Orthorhombic Au8CuAgIn2 from first principles

Au8CuAgIn2 was derived from Au4AgIn (Cmmm) by making a 2 + 2 superlattice of Ag and Cu (100) planes ({110} on the underlying tetragonal axes).

How was it computed?
r2SCAN: meta-GGA DFT, gave the structure
PBEsol: plane-wave DFT, relaxed for itself
PET-OMat-S: machine-learned potential, relaxed for itself

Computing times, on virtual CPUs of a shared AMD EPYC server
Method | k-points | One run
r2SCAN | 7×4×4 | 2 min on 4 CPUs
PBEsol | 7×4×4 | 2.4 min on 2 CPUs
HSE06 | 7×4×4 | 2.8 min on 16 CPUs
PET-OMat-S | n/a | under 1 s on 1 CPU
One run is the wall time to compute the 24-atom cell from scratch, at fixed geometry with those k-points, plus any analysis of its bands, orbitals and charges, which differs between methods.

A machine-learned potential finds that this structure, once disturbed, distorts and gains at least 16 meV per atom. The density of states is a broadened average over interpolated bands, and can be 20% or more from the value at the Fermi level itself.

Where are the atoms?
{"space_group": "Pmma (No. 51)", "abc_angstrom": [9.059, 4.842, 9.719], "angles": [90, 90, 90], "sites": [["Cu", "2e", 0.25, 0, 0.3783], ["Ag", "2e", 0.75, 0, 0.1197], ["In", "2f", 0.25, 0.5, 0.6279], ["In", "2f", 0.25, 0.5, 0.1211], ["Au", "4i", 0.0888, 0, 0.6167], ["Au", "4i", 0.0866, 0, 0.14], ["Au", "4j", 0.0923, 0.5, 0.376], ["Au", "4j", 0.5828, 0.5, 0.1261]]}

What does the calculation predict?
Formation energy (eV/atom): r2SCAN gives −0.087, PBEsol gives −0.074, PET-OMat-S gives −0.083
Volume per atom (Å³): r2SCAN gives 17.76, PBEsol gives 17.24, PET-OMat-S gives 18.29
Density of states within 0.4 eV of E_F (states/eV per atom): r2SCAN gives 0.28, PBEsol gives 0.29

It has no band gap in r2SCAN. It has none in HSE06 either.

What is known of its stability?
At 0 K, PBEsol finds it unstable, with imaginary vibration at the zone centre (down to 35i cm⁻¹).